Relaxed structures: Nb5Mo

In Nb5Mo, every Nb atom was replaced by Ti or W. Each began in the structure of Nb5Mo, and the atoms and the lattice relaxed within its symmetry.

Nb5Mo (P4/mmm), relaxed in AM05 (VASP):
{"group": "P4/mmm", "cell": {"a": 3.226, "c": 9.784}, "sites": [["Mo", "1d", 0.5, 0.5, 0.5], ["Nb", "1a", 0, 0, 0], ["Nb", "2g", 0, 0, 0.34], ["Nb", "2h", 0.5, 0.5, 0.1672]]}

Nb5Mo (P4/mmm), relaxed in r2SCAN-L (VASP):
{"group": "P4/mmm", "cell": {"a": 3.268, "c": 9.929}, "sites": [["Mo", "1d", 0.5, 0.5, 0.5], ["Nb", "1a", 0, 0, 0], ["Nb", "2g", 0, 0, 0.3406], ["Nb", "2h", 0.5, 0.5, 0.1671]]}

Nb5Mo (P4/mmm), relaxed in HSE06 (our DFT code):
{"group": "P4/mmm", "cell": {"a": 3.24, "c": 9.903}, "sites": [["Mo", "1d", 0.5, 0.5, 0.5], ["Nb", "1a", 0, 0, 0], ["Nb", "2g", 0, 0, 0.3418], ["Nb", "2h", 0.5, 0.5, 0.166]]}

Nb5Mo (P4/mmm), relaxed in LDA (SIESTA):
{"group": "P4/mmm", "cell": {"a": 3.218, "c": 9.74}, "sites": [["Mo", "1d", 0.5, 0.5, 0.5], ["Nb", "1a", 0, 0, 0], ["Nb", "2g", 0, 0, 0.3397], ["Nb", "2h", 0.5, 0.5, 0.1674]]}

Ti5Mo (P4/mmm), unstable to distortion according to a learned potential, relaxed in r2SCAN (our DFT code):
{"group": "P4/mmm", "cell": {"a": 3.146, "c": 10.228}, "sites": [["Mo", "1d", 0.5, 0.5, 0.5], ["Ti", "1a", 0, 0, 0], ["Ti", "2g", 0, 0, 0.3546], ["Ti", "2h", 0.5, 0.5, 0.1755]]}

Ti5Mo (P4/mmm), unstable to distortion according to a learned potential, relaxed in PBEsol (our DFT code):
{"group": "P4/mmm", "cell": {"a": 3.116, "c": 10.071}, "sites": [["Mo", "1d", 0.5, 0.5, 0.5], ["Ti", "1a", 0, 0, 0], ["Ti", "2g", 0, 0, 0.3524], ["Ti", "2h", 0.5, 0.5, 0.1746]]}

Ti5Mo (P4/mmm), unstable to distortion according to a learned potential, relaxed in AM05 (VASP):
{"group": "P4/mmm", "cell": {"a": 3.113, "c": 10.063}, "sites": [["Mo", "1d", 0.5, 0.5, 0.5], ["Ti", "1a", 0, 0, 0], ["Ti", "2g", 0, 0, 0.3524], ["Ti", "2h", 0.5, 0.5, 0.1749]]}

Ti5Mo (P4/mmm), unstable to distortion according to a learned potential, relaxed in r2SCAN+SOC (our DFT code):
{"group": "P4/mmm", "cell": {"a": 3.145, "c": 10.24}, "sites": [["Mo", "1d", 0.5, 0.5, 0.5], ["Ti", "1a", 0, 0, 0], ["Ti", "2g", 0, 0, 0.3547], ["Ti", "2h", 0.5, 0.5, 0.1757]]}

Ti5Mo (P4/mmm), unstable to distortion according to a learned potential, relaxed in r2SCAN-L (VASP):
{"group": "P4/mmm", "cell": {"a": 3.145, "c": 10.25}, "sites": [["Mo", "1d", 0.5, 0.5, 0.5], ["Ti", "1a", 0, 0, 0], ["Ti", "2g", 0, 0, 0.3533], ["Ti", "2h", 0.5, 0.5, 0.1754]]}

Ti5Mo (P4/mmm), unstable to distortion according to a learned potential, relaxed in HSE06 (our DFT code):
{"group": "P4/mmm", "cell": {"a": 3.123, "c": 10.404}, "sites": [["Mo", "1d", 0.5, 0.5, 0.5], ["Ti", "1a", 0, 0, 0], ["Ti", "2g", 0, 0, 0.3584], ["Ti", "2h", 0.5, 0.5, 0.1758]]}

W5Mo (P4/mmm), relaxed in AM05 (VASP):
{"group": "P4/mmm", "cell": {"a": 3.146, "c": 9.441}, "sites": [["Mo", "1d", 0.5, 0.5, 0.5], ["W", "1a", 0, 0, 0], ["W", "2g", 0, 0, 0.3341], ["W", "2h", 0.5, 0.5, 0.1671]]}

W5Mo (P4/mmm), relaxed in r2SCAN-L (VASP):
{"group": "P4/mmm", "cell": {"a": 3.178, "c": 9.537}, "sites": [["Mo", "1d", 0.5, 0.5, 0.5], ["W", "1a", 0, 0, 0], ["W", "2g", 0, 0, 0.334], ["W", "2h", 0.5, 0.5, 0.1671]]}

W5Mo (P4/mmm), relaxed in HSE06 (our DFT code):
{"group": "P4/mmm", "cell": {"a": 3.16, "c": 9.468}, "sites": [["Mo", "1d", 0.5, 0.5, 0.5], ["W", "1a", 0, 0, 0], ["W", "2g", 0, 0, 0.3345], ["W", "2h", 0.5, 0.5, 0.167]]}

W5Mo (P4/mmm), relaxed in LDA (SIESTA):
{"group": "P4/mmm", "cell": {"a": 3.133, "c": 9.4}, "sites": [["Mo", "1d", 0.5, 0.5, 0.5], ["W", "1a", 0, 0, 0], ["W", "2g", 0, 0, 0.3338], ["W", "2h", 0.5, 0.5, 0.1671]]}

W5Mo (P4/mmm), held on the lattice of Nb5Mo, relaxed in r2SCAN (our DFT code):
{"group": "P4/mmm", "cell": {"a": 3.26, "c": 9.908}, "sites": [["Mo", "1d", 0.5, 0.5, 0.5], ["W", "1a", 0, 0, 0], ["W", "2g", 0, 0, 0.3331], ["W", "2h", 0.5, 0.5, 0.1669]]}

W5Mo (P4/mmm), held on the lattice of Nb5Mo, relaxed in PBEsol (our DFT code):
{"group": "P4/mmm", "cell": {"a": 3.233, "c": 9.803}, "sites": [["Mo", "1d", 0.5, 0.5, 0.5], ["W", "1a", 0, 0, 0], ["W", "2g", 0, 0, 0.3335], ["W", "2h", 0.5, 0.5, 0.167]]}

W5Mo (P4/mmm), held on the lattice of Nb5Mo, relaxed in AM05 (VASP):
{"group": "P4/mmm", "cell": {"a": 3.226, "c": 9.785}, "sites": [["Mo", "1d", 0.5, 0.5, 0.5], ["W", "1a", 0, 0, 0], ["W", "2g", 0, 0, 0.3335], ["W", "2h", 0.5, 0.5, 0.167]]}

W5Mo (P4/mmm), held on the lattice of Nb5Mo, relaxed in r2SCAN+SOC (our DFT code):
{"group": "P4/mmm", "cell": {"a": 3.259, "c": 9.912}, "sites": [["Mo", "1d", 0.5, 0.5, 0.5], ["W", "1a", 0, 0, 0], ["W", "2g", 0, 0, 0.3333], ["W", "2h", 0.5, 0.5, 0.1669]]}

W5Mo (P4/mmm), held on the lattice of Nb5Mo, relaxed in r2SCAN-L (VASP):
{"group": "P4/mmm", "cell": {"a": 3.268, "c": 9.929}, "sites": [["Mo", "1d", 0.5, 0.5, 0.5], ["W", "1a", 0, 0, 0], ["W", "2g", 0, 0, 0.3332], ["W", "2h", 0.5, 0.5, 0.1669]]}

W5Mo (P4/mmm), held on the lattice of Nb5Mo, relaxed in HSE06 (our DFT code):
{"group": "P4/mmm", "cell": {"a": 3.24, "c": 9.902}, "sites": [["Mo", "1d", 0.5, 0.5, 0.5], ["W", "1a", 0, 0, 0], ["W", "2g", 0, 0, 0.3338], ["W", "2h", 0.5, 0.5, 0.1669]]}
